Crystal record: Ca4PtAu (C2/c)

The starting structure is a calculated one from the Alexandria database (agm005801176).

Our DFT code relaxed the cell in r2SCAN, with our DFT code's soft PAW datasets, plane waves to 500 eV, Gaussian smearing of 0.1 eV. That geometry also served for the hybrid HSE06 (our DFT code). A copy was also relaxed with PBEsol (our DFT code) and the machine-learned potential SevenNet-0.

Computing times, on virtual CPUs of a shared AMD EPYC server
Method | k-points | One run
r2SCAN (our DFT code) | 5×5×6 | 1.7 min on 2 CPUs
r2SCAN (VASP) | 5×5×6 | not given
PBEsol (our DFT code) | 5×5×6 | 1.8 min on 1 CPU
HSE06 (our DFT code) | 5×5×6 | 3 min on 12 CPUs
SevenNet-0 | n/a | under 1 s on 1 CPU
One run is the wall time to compute the 12-atom cell from scratch, at fixed geometry with those k-points, plus any analysis of its bands, orbitals and charges, which differs between methods.

HSE06 tends to make a metal's bands too wide and its moments too large, so a GGA is often nearer to measurement. The density of states is a broadened average over interpolated bands, and can be 20% or more from the value at the Fermi level itself.

The crystal is monoclinic (C2/c). Its primitive cell in POSCAR format:
Ca4PtAu
1.0
4.6773 -6.7426 -0.0196
4.6773 6.7426 -0.0196
-3.7549 0 5.5341
Ca Pt Au
8 2 2
Direct
0.9467 0.297 0.0909
0.0533 0.703 0.9091
0.703 0.0533 0.4091
0.297 0.9467 0.5909
0.7613 0.6437 0.2666
0.2387 0.3564 0.7334
0.3564 0.2387 0.2334
0.6437 0.7613 0.7666
0.9958 0.0042 0.25
0.0042 0.9958 0.75
0.3639 0.6361 0.25
0.6361 0.3639 0.75

At 0 K, PBEsol finds almost no stiffness against one strain.

Property | Method and value
Formation energy (eV/atom) | r2SCAN gives −0.712, PBEsol gives −0.645, SevenNet-0 gives −0.714
Volume per atom (Å³) | r2SCAN gives 29.01, PBEsol gives 28.07, SevenNet-0 gives 29.59
Density of states within 0.4 eV of E_F (states/eV per atom) | r2SCAN gives 0.55, HSE06 gives 0.47, PBEsol gives 0.59
Highest phonon at Γ (cm⁻¹) | PBEsol gives 234, SevenNet-0 gives 201

It has no band gap in r2SCAN. It has none in HSE06 either.